Relaxed structures from a DFT study of Ce on Si's site in Si3N4 (P31c)

They can include metastable forms and reference structures, such as a clean host or a free molecule. Learned potentials proposed many of the starting structures, and made any amorphous part.

A periodic cell (CeN48Si35, charge +2, atomic moments summing to 1.3 μB), relaxed in r2SCAN:
84
Lattice="3.8763 -6.7139 5.6197 -7.7525 0 5.6197 -3.8763 -6.7139 -5.6197" pbc="T T T"
N -3.899 -6.72 -3.955
N -2.634 -8.779 -2.58
N -6.346 -6.647 -2.596
N -2.684 -4.527 -2.586
N -1.666 -11.117 -1.308
N -5.093 -9.274 -1.311
N -8.824 -6.416 -1.285
N -1.045 -6.373 -1.289
N -5.559 -4.441 -1.256
N -1.217 -2.584 -1.299
Si -3.59 -8.415 -1.174
N -3.877 -6.714 -1.078
Si -5.524 -6.166 -1.133
Si -2.575 -5.573 -1.143
Si -1.415 -10.028 -0.002
Si -6.223 -9.599 -0.026
Si -8.014 -7.273 -0.015
Si -0.221 -7.173 0.004
Si -5.316 -3.267 0.012
Si -2.328 -2.877 0
N -2.833 -9.103 0.189
N -6.379 -6.755 0.209
N -2.691 -4.543 0.211
N -5.646 -9.041 1.518
N -8.817 -6.989 1.509
N -5.024 -3.989 1.542
N -1.765 -2.27 1.516
Si 0.322 -11.767 1.622
N -1.175 -10.832 1.573
Si -10.323 -7.829 1.626
Si -5.545 -7.316 1.625
N -0.854 -6.939 1.559
N -3.961 -6.661 1.616
Si -3.591 -4.992 1.63
Si -1.663 -0.548 1.642
N -3.974 -11.217 2.479
N -7.751 -4.478 2.47
N 0.02 -4.317 2.486
Ce -0.357 -8.745 2.748
Si -4.142 -12.902 2.822
Si -2.429 -10.662 2.846
Si -5.301 -10.145 2.785
Si -7.985 -6.171 2.787
Si -0.211 -5.947 2.767
Si -6.185 -3.798 2.803
Si 1.614 -3.734 2.804
Si -9.059 -3.447 2.804
Si -1.397 -3.375 2.794
N -6.563 -11.306 3.02
N -6.37 -6.72 3.013
N 1.393 -6.679 3.013
N -2.609 -4.595 2.987
N -6.602 -2.125 3.03
N -2.499 -8.976 3.174
N -5.079 -9.314 4.314
N -3.87 -6.724 4.32
N -1.004 -6.411 4.29
N -5.578 -4.399 4.315
Si -6.464 -12.298 4.433
Si -3.561 -8.434 4.404
Si -5.5 -6.131 4.38
Si 2.242 -6.129 4.441
Si -2.567 -5.595 4.391
Si -7.468 -1.688 4.458
N -0.053 -8.916 5.216
N -3.92 -2.24 5.276
N -7.829 -8.922 5.476
Si -6.204 -9.59 5.6
Si -0.236 -7.197 5.641
Si -5.261 -3.274 5.596
N -6.571 -11.277 5.825
N -6.292 -6.731 5.768
N 1.403 -6.694 5.831
N -2.676 -4.592 5.79
N -6.55 -2.124 5.836
N -2.706 -8.823 5.857
N -5.045 -4.078 7.134
N -5.648 -8.996 7.182
Si -5.498 -7.222 7.208
N -1.045 -7.046 7.152
N -3.881 -6.693 7.228
Si -3.572 -4.992 7.225
Si -2.591 -7.837 7.264
N -3.899 -6.708 10.079

A periodic cell (CeN48Si35, charge +4), relaxed in r2SCAN:
84
Lattice="3.8763 -6.7139 5.6197 -7.7525 0 5.6197 -3.8763 -6.7139 -5.6197" pbc="T T T"
N -3.865 -6.748 -3.956
N -6.282 -6.481 -2.678
N -2.593 -8.816 -2.552
N -2.623 -4.614 -2.586
N -1.601 -11.164 -1.362
N -5.05 -9.269 -1.29
N -8.783 -6.436 -1.293
N -1.014 -6.403 -1.307
N -5.54 -4.454 -1.311
N -1.149 -2.64 -1.283
Si -3.519 -8.453 -1.114
Si -5.444 -6.191 -1.064
Si -2.536 -5.604 -1.145
N -3.837 -6.744 -1.041
Si -1.367 -10.092 -0.083
Si -0.185 -7.226 -0.064
Si -5.212 -3.311 -0.055
Si -6.179 -9.58 -0.016
Si -7.992 -7.285 -0.009
Si -2.305 -2.912 -0.027
N -6.34 -6.763 0.234
N -2.669 -4.592 0.229
N -2.646 -9.004 0.251
N -1.148 -10.914 1.501
N -5.597 -9.043 1.543
N -8.789 -7.01 1.503
N -0.861 -6.791 1.455
N -5.031 -4.099 1.487
N -1.757 -2.294 1.525
Si 0.393 -11.794 1.637
Si -10.29 -7.856 1.649
Si -1.602 -0.596 1.569
Si -5.592 -7.341 1.676
Si -3.538 -4.988 1.665
N -3.943 -6.75 1.904
Ce -1.792 -8.447 2.225
N -7.75 -4.476 2.446
N -3.905 -11.173 2.474
N 0.042 -4.358 2.515
Si -2.256 -11.4 2.703
Si -4.221 -12.893 2.787
Si -5.278 -10.172 2.782
Si -8.004 -6.149 2.77
Si -0.112 -6.01 2.776
Si -6.192 -3.808 2.755
Si 1.638 -3.771 2.784
Si -9.087 -3.455 2.811
Si -1.346 -3.379 2.81
N -6.49 -11.375 3.001
N -6.376 -6.701 3.043
N 1.455 -6.687 2.993
N -2.604 -4.575 3.035
N -6.553 -2.13 2.976
N -3.523 -7.309 3.141
N -1.01 -6.462 4.25
N -5.143 -9.367 4.34
N -5.594 -4.346 4.304
Si -6.44 -12.34 4.44
N -3.896 -6.618 4.414
Si 2.292 -6.167 4.406
Si -5.633 -6.024 4.426
Si -7.428 -1.73 4.439
Si -2.448 -5.509 4.458
Si -3.876 -8.369 4.728
N -0.011 -8.968 5.201
N -3.871 -2.241 5.274
N -7.802 -8.961 5.45
Si -0.183 -7.281 5.564
Si -5.226 -3.252 5.598
Si -6.236 -9.652 5.671
N -2.626 -8.822 5.733
N -6.537 -11.33 5.826
N -6.277 -6.765 5.79
N 1.436 -6.722 5.796
N -2.6 -4.569 5.843
N -6.506 -2.119 5.835
N -5.543 -9.035 7.138
N -1.01 -7.049 7.091
N -3.86 -6.726 7.137
N -5.01 -4.093 7.11
Si -2.543 -7.838 7.234
Si -5.494 -7.298 7.24
Si -3.554 -5.013 7.225
N -3.856 -6.751 10.043

A periodic cell (CeN48Si35, charge -2), relaxed in r2SCAN:
84
Lattice="3.8763 -6.7139 5.6197 -7.7525 0 5.6197 -3.8763 -6.7139 -5.6197" pbc="T T T"
N -3.884 -6.747 -3.949
N -2.613 -8.852 -2.621
N -6.328 -6.701 -2.585
N -2.617 -4.644 -2.574
N -1.527 -11.15 -1.342
N -5.114 -9.279 -1.35
N -8.801 -6.392 -1.299
N -1.038 -6.399 -1.258
N -1.169 -2.609 -1.264
Si -3.549 -8.526 -1.205
N -5.406 -4.607 -1.18
N -3.827 -6.829 -1.111
Si -5.471 -6.28 -1.102
Si -2.582 -5.617 -1.116
Si -1.349 -10.061 -0.006
Si -6.211 -9.579 -0.045
Si -8.047 -7.285 -0.031
Si -0.149 -7.224 -0.004
Si -2.346 -2.866 -0.016
N -2.752 -9.186 0.075
N -6.437 -6.795 0.199
N -2.697 -4.538 0.21
N -5.591 -8.997 1.485
N -8.822 -6.999 1.511
N -0.81 -6.827 1.475
N -5.058 -3.805 1.476
N -1.694 -2.304 1.504
N -1.139 -10.869 1.557
Si -10.32 -7.855 1.632
N -4.239 -6.391 1.626
Si -3.706 -4.837 1.608
Si -1.644 -0.577 1.641
Si 0.325 -11.77 1.664
Si -5.642 -7.255 1.657
Ce -2.701 -7.911 1.909
N -7.761 -4.455 2.497
N -3.807 -11.133 2.572
N 0.044 -4.405 2.561
Si -6.185 -3.748 2.748
Si -4.089 -12.828 2.814
Si -8.033 -6.141 2.821
Si -0.135 -6.096 2.796
Si 1.639 -3.813 2.81
Si -9.119 -3.441 2.839
Si -1.369 -3.432 2.778
Si -5.135 -10.011 2.855
N -6.444 -11.265 2.999
Si -2.169 -10.704 2.963
N 1.481 -6.659 3.031
N -2.648 -4.578 2.977
N -6.455 -6.762 3.072
N -6.555 -2.088 3.074
N -2.154 -9.158 3.688
N -0.999 -6.354 4.312
N -5.569 -4.41 4.275
Si -6.432 -12.259 4.425
Si -3.626 -8.504 4.447
N -3.831 -6.727 4.375
Si -5.473 -6.153 4.373
Si 2.3 -6.136 4.444
Si -2.556 -5.573 4.403
N -5.11 -9.396 4.48
Si -7.449 -1.696 4.471
N 0.005 -8.875 5.282
N -3.93 -2.252 5.263
Si -1.474 -9.827 5.398
N -7.787 -8.947 5.382
Si -0.21 -7.211 5.606
Si -5.25 -3.306 5.58
Si -6.238 -9.618 5.712
N -6.227 -6.761 5.78
N 1.44 -6.687 5.835
N -2.664 -4.56 5.795
N -6.525 -2.144 5.841
N -6.567 -11.315 5.863
N -2.771 -8.78 5.955
N -1.019 -6.963 7.146
N -5.015 -4.09 7.119
N -5.613 -9.014 7.221
Si -2.557 -7.797 7.299
Si -5.479 -7.272 7.252
N -3.859 -6.664 7.291
Si -3.517 -4.975 7.252
N -3.841 -6.713 10.104

A periodic cell (CeN48Si35, charge -2, atomic moments summing to 1.4 μB), relaxed in r2SCAN:
84
Lattice="3.8763 -6.7139 5.6197 -7.7525 0 5.6197 -3.8763 -6.7139 -5.6197" pbc="T T T"
N -3.882 -6.745 -3.957
N -2.615 -8.857 -2.637
N -6.323 -6.715 -2.592
N -2.611 -4.649 -2.585
N -1.502 -11.162 -1.36
N -5.126 -9.276 -1.365
N -8.806 -6.41 -1.311
N -1.036 -6.398 -1.265
N -1.171 -2.617 -1.282
Si -3.551 -8.541 -1.221
N -5.408 -4.611 -1.194
N -3.823 -6.84 -1.104
Si -5.467 -6.286 -1.11
Si -2.579 -5.622 -1.122
Si -6.206 -9.583 -0.051
Si -1.344 -10.065 -0.021
N -2.772 -9.245 0.037
Si -8.054 -7.3 -0.041
Si -0.14 -7.228 -0.014
Si -2.347 -2.872 -0.032
N -6.446 -6.811 0.18
N -2.699 -4.543 0.202
N -5.578 -9.005 1.488
N -8.825 -7.002 1.5
N -0.776 -6.838 1.469
N -5.047 -3.776 1.468
N -1.69 -2.31 1.488
N -1.136 -10.86 1.554
Si -10.321 -7.859 1.62
Si -5.659 -7.25 1.643
N -4.285 -6.355 1.631
Si -3.713 -4.827 1.604
Si -1.64 -0.584 1.63
Si 0.328 -11.764 1.654
Ce -2.716 -7.906 1.83
N -7.754 -4.462 2.481
N -3.818 -11.158 2.561
N 0.046 -4.411 2.563
Si -6.18 -3.75 2.736
Si -4.081 -12.852 2.809
Si -5.167 -10.073 2.827
Si -8.036 -6.147 2.813
Si -0.128 -6.107 2.79
Si 1.641 -3.82 2.805
Si -9.114 -3.448 2.818
Si -1.367 -3.438 2.768
N -6.461 -11.281 2.993
Si -2.186 -10.697 2.951
N 1.489 -6.672 3.026
N -2.647 -4.581 2.97
N -6.468 -6.784 3.069
N -6.551 -2.094 3.077
N -2.209 -9.165 3.691
N -0.993 -6.352 4.309
N -5.565 -4.42 4.259
Si -6.436 -12.276 4.423
N -5.084 -9.378 4.421
N -3.825 -6.734 4.37
Si -5.471 -6.163 4.354
Si 2.305 -6.142 4.435
Si -2.549 -5.575 4.393
Si -3.594 -8.489 4.492
Si -7.452 -1.708 4.467
N 0.005 -8.878 5.253
N -3.93 -2.266 5.266
Si -1.473 -9.83 5.387
N -7.779 -8.951 5.35
Si -0.205 -7.215 5.595
Si -5.253 -3.319 5.57
Si -6.223 -9.611 5.67
N -6.557 -11.31 5.845
N -6.213 -6.771 5.764
N 1.443 -6.69 5.827
N -2.66 -4.566 5.792
N -6.525 -2.153 5.833
N -2.766 -8.786 5.975
N -1.01 -6.977 7.14
N -5.022 -4.106 7.107
N -5.603 -9.022 7.192
Si -5.478 -7.28 7.242
Si -3.528 -4.988 7.237
Si -2.546 -7.8 7.312
N -3.855 -6.674 7.288
N -3.839 -6.726 10.104

A periodic cell (CeN48Si35, charge -4), relaxed in r2SCAN:
84
Lattice="3.8763 -6.7139 5.6197 -7.7525 0 5.6197 -3.8763 -6.7139 -5.6197" pbc="T T T"
N -3.873 -6.752 -3.916
N -2.669 -8.84 -2.551
N -6.318 -6.669 -2.569
N -2.591 -4.639 -2.563
N -1.53 -11.133 -1.307
N -5.128 -9.302 -1.291
N -8.774 -6.407 -1.28
N -1.013 -6.396 -1.265
N -1.148 -2.63 -1.27
N -5.463 -4.55 -1.182
Si -3.606 -8.505 -1.06
Si -2.55 -5.607 -1.098
N -3.822 -6.778 -1.041
Si -5.486 -6.239 -1.049
Si -6.336 -9.644 -0.058
Si -1.316 -10.037 0.037
Si -8.008 -7.331 -0.03
Si -0.092 -7.237 -0.027
Si -2.327 -2.847 -0.021
N -2.694 -9.14 0.157
N -6.402 -6.882 0.208
N -2.686 -4.509 0.219
N -8.822 -7.055 1.506
N -0.724 -6.871 1.467
N -5.002 -3.59 1.469
N -1.694 -2.289 1.519
N -1.114 -10.879 1.575
N -6.147 -9.226 1.551
Si -5.456 -7.534 1.637
Si -3.724 -4.705 1.639
Si 0.342 -11.777 1.686
Si -10.325 -7.884 1.668
Si -1.639 -0.558 1.67
Ce -2.85 -7.631 1.821
N -4.444 -6.123 1.83
N -3.828 -11.125 2.525
N -7.724 -4.502 2.46
N 0.062 -4.406 2.567
Si -6.162 -3.747 2.72
Si -4.09 -12.805 2.821
Si -5.158 -9.934 2.787
Si -7.964 -6.224 2.797
Si -0.103 -6.109 2.784
Si 1.641 -3.786 2.844
Si -9.073 -3.466 2.824
Si -1.332 -3.414 2.81
Si -2.211 -10.634 2.924
N -6.426 -11.331 3.024
N 1.52 -6.651 3.032
N -2.608 -4.548 2.977
N -6.461 -6.931 3.065
N -6.583 -2.093 3.058
N -2.199 -9.074 3.566
N -5.591 -4.442 4.245
N -3.813 -6.762 4.335
N -0.967 -6.332 4.308
Si -5.46 -6.204 4.26
Si -6.402 -12.284 4.439
Si -3.629 -8.512 4.378
Si -2.553 -5.607 4.363
N -5.062 -9.466 4.491
Si 2.322 -6.123 4.452
Si -7.444 -1.704 4.477
N -4.015 -2.284 5.132
N 0.037 -8.842 5.21
Si -1.457 -9.764 5.367
N -7.737 -8.965 5.37
Si -0.191 -7.19 5.6
Si -5.291 -3.343 5.566
Si -6.194 -9.644 5.71
N -6.171 -6.767 5.744
N -2.735 -4.633 5.741
N 1.461 -6.68 5.844
N -6.546 -11.338 5.883
N -2.759 -8.74 5.897
N -6.563 -2.177 5.866
N -0.997 -6.974 7.145
N -5.035 -4.087 7.132
N -5.583 -9.02 7.224
Si -5.454 -7.267 7.231
Si -2.548 -7.797 7.277
N -3.843 -6.661 7.291
Si -3.507 -4.952 7.266
N -3.829 -6.723 10.135

A periodic cell (CeN48Si35, charge -4, atomic moments summing to 1.4 μB), relaxed in r2SCAN:
84
Lattice="3.8763 -6.7139 5.6197 -7.7525 0 5.6197 -3.8763 -6.7139 -5.6197" pbc="T T T"
N -3.877 -6.76 -3.933
N -2.636 -8.854 -2.609
N -6.321 -6.712 -2.577
N -2.606 -4.654 -2.573
N -1.509 -11.152 -1.341
N -5.13 -9.293 -1.334
N -8.783 -6.407 -1.289
N -1.019 -6.404 -1.267
N -1.152 -2.631 -1.275
Si -3.573 -8.537 -1.164
N -5.425 -4.591 -1.194
N -3.817 -6.823 -1.075
Si -5.475 -6.268 -1.073
Si -2.563 -5.623 -1.109
Si -6.303 -9.633 -0.078
Si -1.335 -10.06 0.004
Si -8.02 -7.325 -0.044
Si -0.113 -7.238 -0.013
Si -2.332 -2.86 -0.029
N -2.748 -9.224 0.072
N -6.415 -6.866 0.194
N -2.686 -4.524 0.205
N -5.994 -9.158 1.506
N -8.816 -7.043 1.497
N -0.721 -6.841 1.469
N -5.028 -3.652 1.454
N -1.682 -2.305 1.5
N -1.124 -10.885 1.552
Si -10.319 -7.877 1.631
Si -3.728 -4.739 1.612
Si 0.33 -11.784 1.671
Si -5.544 -7.428 1.66
N -4.386 -6.193 1.706
Si -1.64 -0.578 1.654
Ce -2.779 -7.76 1.808
N -3.807 -11.152 2.543
N -7.745 -4.488 2.463
N 0.061 -4.409 2.563
Si -6.175 -3.745 2.709
Si -4.089 -12.825 2.818
Si -5.076 -9.898 2.805
Si -7.993 -6.196 2.799
Si -0.109 -6.11 2.792
Si 1.651 -3.809 2.815
Si -9.099 -3.465 2.826
Si -1.346 -3.432 2.786
Si -2.191 -10.663 2.931
N -6.42 -11.314 3.003
N 1.513 -6.659 3.033
N -2.629 -4.558 2.966
N -6.461 -6.859 3.07
N -6.579 -2.094 3.051
N -2.143 -9.129 3.65
N -5.591 -4.433 4.241
Si -3.65 -8.521 4.349
N -3.828 -6.744 4.339
N -0.966 -6.329 4.317
Si -5.466 -6.187 4.31
Si -6.409 -12.269 4.417
Si 2.325 -6.135 4.444
Si -2.557 -5.606 4.361
N -5.081 -9.476 4.524
Si -7.446 -1.704 4.461
N -3.993 -2.279 5.14
N 0.037 -8.852 5.234
Si -1.479 -9.768 5.33
N -7.764 -8.965 5.371
Si -0.194 -7.199 5.602
Si -5.274 -3.336 5.554
Si -6.221 -9.648 5.716
N -2.716 -4.615 5.744
N -6.19 -6.771 5.755
N 1.461 -6.684 5.838
N -6.55 -2.173 5.842
N -6.564 -11.342 5.873
N -2.781 -8.748 5.901
N -1.004 -6.981 7.143
N -5.018 -4.089 7.111
N -5.615 -9.024 7.232
Si -5.464 -7.275 7.237
Si -2.557 -7.803 7.265
N -3.852 -6.667 7.287
Si -3.496 -4.966 7.258
N -3.827 -6.727 10.12

A periodic cell (CeN48Si35, charge -3, atomic moments summing to 0.9 μB), relaxed in r2SCAN:
84
Lattice="3.8763 -6.7139 5.6197 -7.7525 0 5.6197 -3.8763 -6.7139 -5.6197" pbc="T T T"
N -3.884 -6.759 -3.936
N -2.607 -8.855 -2.629
N -6.33 -6.713 -2.578
N -2.616 -4.655 -2.568
N -1.478 -11.162 -1.363
N -5.145 -9.261 -1.373
N -8.807 -6.386 -1.297
N -1.158 -2.618 -1.255
Si -3.562 -8.556 -1.222
N -1.038 -6.4 -1.25
N -5.376 -4.618 -1.178
N -3.82 -6.852 -1.088
Si -5.47 -6.287 -1.096
Si -2.584 -5.626 -1.105
Si -6.228 -9.575 -0.059
Si -1.356 -10.087 -0.008
N -2.812 -9.316 0.019
Si -8.056 -7.282 -0.037
Si -0.154 -7.213 0.025
Si -2.338 -2.87 -0.011
N -6.455 -6.78 0.198
N -2.693 -4.54 0.215
N -5.627 -8.984 1.454
N -8.825 -7.001 1.512
N -0.811 -6.807 1.493
N -5.053 -3.78 1.47
N -1.681 -2.307 1.501
N -1.14 -10.894 1.554
Si -10.319 -7.861 1.626
N -4.266 -6.367 1.63
Si -3.716 -4.833 1.612
Si -1.646 -0.581 1.648
Si 0.322 -11.783 1.671
Si -5.652 -7.25 1.651
Ce -2.748 -7.98 1.821
N -7.764 -4.459 2.496
N -3.787 -11.133 2.589
N 0.051 -4.402 2.584
Si -6.184 -3.744 2.735
Si -4.091 -12.814 2.819
Si -8.034 -6.147 2.827
Si -0.139 -6.099 2.811
Si 1.651 -3.817 2.812
Si -9.12 -3.446 2.849
Si -1.372 -3.437 2.776
Si -5.038 -9.892 2.877
N -6.414 -11.236 2.995
Si -2.151 -10.697 2.973
N 1.483 -6.658 3.039
N -2.65 -4.574 2.977
N -6.463 -6.772 3.078
N -6.563 -2.086 3.059
N -2.084 -9.159 3.692
N -0.992 -6.337 4.331
N -5.58 -4.41 4.269
Si -6.428 -12.232 4.411
Si -3.642 -8.522 4.362
N -3.838 -6.716 4.384
Si -5.471 -6.158 4.372
Si 2.315 -6.141 4.443
Si -2.563 -5.577 4.401
Si -7.442 -1.693 4.463
N -5.131 -9.412 4.555
N -3.946 -2.247 5.242
N 0.027 -8.864 5.293
Si -1.47 -9.801 5.363
N -7.814 -8.941 5.42
Si -0.204 -7.203 5.614
Si -5.251 -3.311 5.573
Si -6.262 -9.621 5.75
N -6.229 -6.757 5.786
N 1.45 -6.68 5.839
N -2.672 -4.553 5.786
N -6.525 -2.146 5.835
N -6.581 -11.322 5.874
N -2.773 -8.763 5.922
N -5.01 -4.087 7.115
N -1.015 -6.96 7.15
N -5.634 -9.008 7.255
Si -2.56 -7.796 7.274
Si -5.475 -7.265 7.257
N -3.855 -6.652 7.297
Si -3.494 -4.958 7.266
N -3.828 -6.713 10.108

A periodic cell (CeN48Si35, charge -1, atomic moments summing to 0.9 μB), relaxed in r2SCAN:
84
Lattice="3.8763 -6.7139 5.6197 -7.7525 0 5.6197 -3.8763 -6.7139 -5.6197" pbc="T T T"
N -3.883 -6.736 -3.959
N -2.621 -8.845 -2.629
N -6.314 -6.7 -2.587
N -2.614 -4.64 -2.588
N -1.531 -11.153 -1.333
N -5.112 -9.286 -1.349
N -8.817 -6.439 -1.32
N -1.045 -6.395 -1.256
N -1.172 -2.622 -1.285
Si -3.557 -8.513 -1.217
N -5.484 -4.525 -1.194
N -3.846 -6.803 -1.089
Si -5.489 -6.228 -1.109
Si -2.582 -5.608 -1.128
Si -5.277 -3.192 -0.074
Si -1.345 -10.043 -0.012
Si -6.185 -9.595 -0.032
Si -8.061 -7.309 -0.04
Si -0.098 -7.23 -0.044
Si -2.341 -2.874 -0.035
N -2.744 -9.16 0.061
N -6.457 -6.798 0.175
N -2.719 -4.544 0.213
N -5.533 -9.003 1.516
N -8.829 -7 1.5
N -0.684 -6.83 1.454
N -1.706 -2.313 1.497
Si 0.322 -11.75 1.649
N -1.143 -10.841 1.559
Si -10.325 -7.854 1.622
Si -5.697 -7.243 1.64
Si -3.697 -4.818 1.64
N -5.016 -3.759 1.553
Si -1.637 -0.582 1.637
N -4.353 -6.309 1.658
Ce -2.676 -7.7 1.75
N -3.862 -11.206 2.526
N -7.748 -4.471 2.488
N 0.059 -4.406 2.566
Si -4.084 -12.889 2.805
Si -5.211 -10.152 2.812
Si -8.049 -6.153 2.817
Si -0.087 -6.099 2.794
Si -6.191 -3.763 2.79
Si 1.646 -3.809 2.819
Si -9.11 -3.449 2.809
Si -1.351 -3.439 2.776
Si -2.256 -10.651 2.909
N -6.496 -11.308 3.003
N 1.519 -6.673 3.029
N -2.617 -4.607 2.976
N -6.487 -6.804 3.082
N -6.562 -2.106 3.08
N -2.498 -9.085 3.432
N -3.813 -6.77 4.342
N -0.979 -6.374 4.297
Si -5.46 -6.177 4.342
N -5.549 -4.433 4.28
Si -6.438 -12.298 4.435
N -5.07 -9.349 4.356
Si 2.308 -6.138 4.449
Si -2.528 -5.597 4.399
Si -7.456 -1.712 4.476
Si -3.579 -8.495 4.555
N -0.012 -8.907 5.223
N -7.765 -8.952 5.327
N -3.912 -2.278 5.3
Si -6.206 -9.607 5.633
Si -0.201 -7.237 5.586
Si -5.246 -3.326 5.592
N -6.543 -11.304 5.838
N -6.177 -6.788 5.751
N 1.441 -6.714 5.826
N -2.651 -4.586 5.8
N -6.519 -2.157 5.837
N -2.702 -8.829 5.955
N -0.998 -7.023 7.136
N -5.02 -4.119 7.122
N -5.572 -9.034 7.161
Si -5.468 -7.293 7.24
Si -3.54 -5.016 7.233
Si -2.53 -7.826 7.314
N -3.837 -6.707 7.263
N -3.843 -6.732 10.111

A periodic cell (CeN48Si35, charge +1, atomic moments summing to 0.7 μB), relaxed in r2SCAN:
84
Lattice="3.8763 -6.7139 5.6197 -7.7525 0 5.6197 -3.8763 -6.7139 -5.6197" pbc="T T T"
N -3.902 -6.721 -3.959
N -2.636 -8.776 -2.567
N -6.352 -6.658 -2.601
N -2.685 -4.538 -2.586
N -1.621 -11.123 -1.322
N -5.094 -9.251 -1.303
N -8.826 -6.428 -1.289
N -1.046 -6.369 -1.298
N -5.58 -4.455 -1.254
N -1.202 -2.595 -1.293
Si -3.539 -8.439 -1.081
N -3.885 -6.716 -1.083
Si -5.52 -6.181 -1.138
Si -2.586 -5.585 -1.144
Si -1.473 -9.992 -0.007
Si -6.211 -9.598 -0.031
Si -8.016 -7.28 -0.013
Si -0.24 -7.194 -0.01
Si -5.313 -3.269 -0.003
Si -2.336 -2.878 -0.014
N -2.72 -8.976 0.226
N -6.384 -6.759 0.21
N -2.695 -4.545 0.208
N -5.644 -9.042 1.522
N -8.819 -6.993 1.509
N -0.845 -6.876 1.542
N -5.023 -3.979 1.538
N -1.769 -2.274 1.506
Si 0.31 -11.763 1.624
N -1.188 -10.839 1.568
Si -10.328 -7.835 1.645
Si -5.54 -7.315 1.624
N -3.972 -6.643 1.648
Si -3.588 -4.984 1.631
Si -1.664 -0.553 1.635
N -3.986 -11.235 2.473
N -7.756 -4.473 2.469
N 0.028 -4.297 2.506
Ce -0.453 -8.716 2.666
Si -4.146 -12.916 2.816
Si -2.443 -10.683 2.84
Si -5.299 -10.15 2.786
Si -7.989 -6.167 2.785
Si -0.188 -5.927 2.765
Si -6.186 -3.798 2.798
Si 1.628 -3.723 2.822
Si -9.075 -3.448 2.808
Si -1.389 -3.352 2.812
N -6.56 -11.313 3.02
N -6.373 -6.721 3.011
N 1.402 -6.675 3.008
N -2.608 -4.578 2.99
N -6.594 -2.124 3.031
N -2.546 -9.004 3.186
N -5.083 -9.326 4.319
N -3.872 -6.727 4.328
N -1.007 -6.411 4.274
N -5.578 -4.401 4.313
Si -6.464 -12.302 4.438
Si -3.575 -8.444 4.41
Si -5.506 -6.135 4.382
Si 2.252 -6.12 4.434
Si -2.568 -5.591 4.386
Si -7.462 -1.695 4.462
N -0.056 -8.92 5.189
N -3.919 -2.246 5.28
N -7.802 -8.938 5.492
Si -6.201 -9.601 5.609
Si -0.233 -7.209 5.619
Si -5.26 -3.277 5.599
N -6.555 -11.291 5.835
N -6.296 -6.739 5.766
N 1.404 -6.699 5.821
N -2.674 -4.593 5.79
N -6.545 -2.124 5.842
N -2.709 -8.829 5.856
N -1.043 -7.055 7.138
N -5.043 -4.08 7.133
N -5.633 -9 7.182
Si -5.499 -7.23 7.206
N -3.879 -6.696 7.226
Si -3.572 -4.994 7.225
Si -2.59 -7.843 7.26
N -3.893 -6.718 10.08

A periodic cell (CeN48Si35, charge +3, atomic moments summing to 0.7 μB), relaxed in r2SCAN:
84
Lattice="3.8763 -6.7139 5.6197 -7.7525 0 5.6197 -3.8763 -6.7139 -5.6197" pbc="T T T"
N -3.899 -6.721 -3.936
N -2.636 -8.777 -2.571
N -6.346 -6.647 -2.591
N -2.683 -4.522 -2.583
N -1.668 -11.116 -1.305
N -5.087 -9.276 -1.303
N -8.822 -6.417 -1.282
N -1.045 -6.373 -1.292
N -5.561 -4.435 -1.262
N -1.214 -2.584 -1.299
Si -3.595 -8.418 -1.17
N -3.876 -6.706 -1.057
Si -5.536 -6.155 -1.131
Si -2.561 -5.559 -1.142
Si -1.404 -10.031 -0.001
Si -6.226 -9.608 -0.028
Si -8.017 -7.276 -0.014
Si -0.221 -7.172 0.001
Si -5.315 -3.268 0.009
Si -2.324 -2.867 -0.001
N -2.811 -9.072 0.198
N -6.376 -6.755 0.216
N -2.685 -4.536 0.214
N -5.641 -9.057 1.519
N -8.816 -6.991 1.511
N -5.029 -4.009 1.537
N -1.762 -2.269 1.519
Si 0.322 -11.761 1.628
N -1.175 -10.829 1.574
Si -10.316 -7.83 1.63
Si -5.571 -7.345 1.632
N -0.862 -6.928 1.553
N -3.977 -6.649 1.602
Si -3.573 -4.961 1.636
Si -1.67 -0.55 1.645
N -3.975 -11.227 2.468
N -7.751 -4.477 2.466
N 0.025 -4.314 2.487
Si -4.146 -12.908 2.822
Si -2.436 -10.666 2.837
Si -5.3 -10.159 2.79
Ce -0.36 -8.74 2.755
Si -7.991 -6.164 2.783
Si -0.207 -5.943 2.762
Si -6.189 -3.797 2.804
Si 1.618 -3.735 2.805
Si -9.056 -3.443 2.802
Si -1.386 -3.371 2.794
N -6.566 -11.313 3.023
N -6.373 -6.719 3.011
N 1.393 -6.679 3.011
N -2.6 -4.589 2.993
N -6.602 -2.125 3.028
N -2.518 -8.979 3.152
N -5.083 -9.32 4.314
N -3.871 -6.729 4.271
N -1.001 -6.416 4.284
N -5.576 -4.398 4.314
Si -6.459 -12.298 4.439
Si -3.566 -8.453 4.394
Si -5.507 -6.124 4.379
Si 2.237 -6.128 4.443
Si -2.556 -5.596 4.391
Si -7.467 -1.693 4.46
N -0.053 -8.918 5.215
N -3.917 -2.241 5.277
N -7.829 -8.919 5.477
Si -6.206 -9.591 5.601
Si -0.236 -7.198 5.642
Si -5.258 -3.275 5.598
N -6.577 -11.277 5.828
N -2.706 -8.821 5.849
N -6.289 -6.736 5.764
N 1.402 -6.694 5.834
N -2.68 -4.6 5.789
N -6.547 -2.122 5.84
N -5.042 -4.076 7.135
N -5.653 -8.996 7.182
Si -5.5 -7.228 7.207
N -1.045 -7.053 7.153
N -3.882 -6.697 7.217
Si -3.573 -4.993 7.228
Si -2.588 -7.839 7.262
N -3.899 -6.709 10.09
